WMo6C7 (Cm)

The starting structure is that of MoC (P-6m2), with 1/7 of the Mo replaced by W in one ordered arrangement.

Method
We optimised the atoms and lattice with plane-wave PBE in VASP, keeping the symmetry. For comparison we relaxed it with the machine-learned potential PET-OMat-S.

Computing times, on virtual CPUs of a shared server
Method | k-points | One run
PBE (VASP) | 12×12×3 | 3.2 min on 8 CPUs
PET-OMat-S | n/a | under 1 s on 1 CPU
One run is the wall time to compute the 14-atom cell from scratch, at fixed geometry with those k-points, plus any analysis of its bands, orbitals and charges, which differs between methods.

The density of states is a broadened average over interpolated bands, and can be 20% or more from the value at the Fermi level itself. The formation energy's elemental references include diamond-cubic C.

Properties
Property | Method and value
Formation energy (eV/atom) | PBE gives −0.191, PET-OMat-S gives −0.207
Volume per atom (Å³) | PBE gives 10.44, PET-OMat-S gives 10.43
Bulk modulus (GPa) | PET-OMat-S gives 350
Density of states within 0.4 eV of E_F (states/eV per atom) | PBE gives 0.22

It has no band gap in PBE, and the states at the Fermi level are mainly Mo d.

Stability
At 0 K, PET-OMat-S finds no imaginary vibration in a supercell of 56 atoms.

Structure
Monoclinic, Cm (No. 8), with a = 7.590 Å, b = 2.917 Å, c = 13.205 Å, β = 91.8°
C 2a (0.286, 0, 0.9763), 2a (0.001, 0, 0.8337), 2a (0.715, 0, 0.6904), 2a (0.429, 0, 0.5477), 2a (0.142, 0, 0.4047), 2a (0.857, 0, 0.2617), 2a (0.571, 0, 0.1190)
Mo 2a (0.000, 0, 0.0001), 2a (0.715, 0, 0.8573), 2a (0.429, 0, 0.7150), 2a (0.857, 0, 0.4282), 2a (0.571, 0, 0.2855), 2a (0.286, 0, 0.1428)
W 2a (0.143, 0, 0.5712)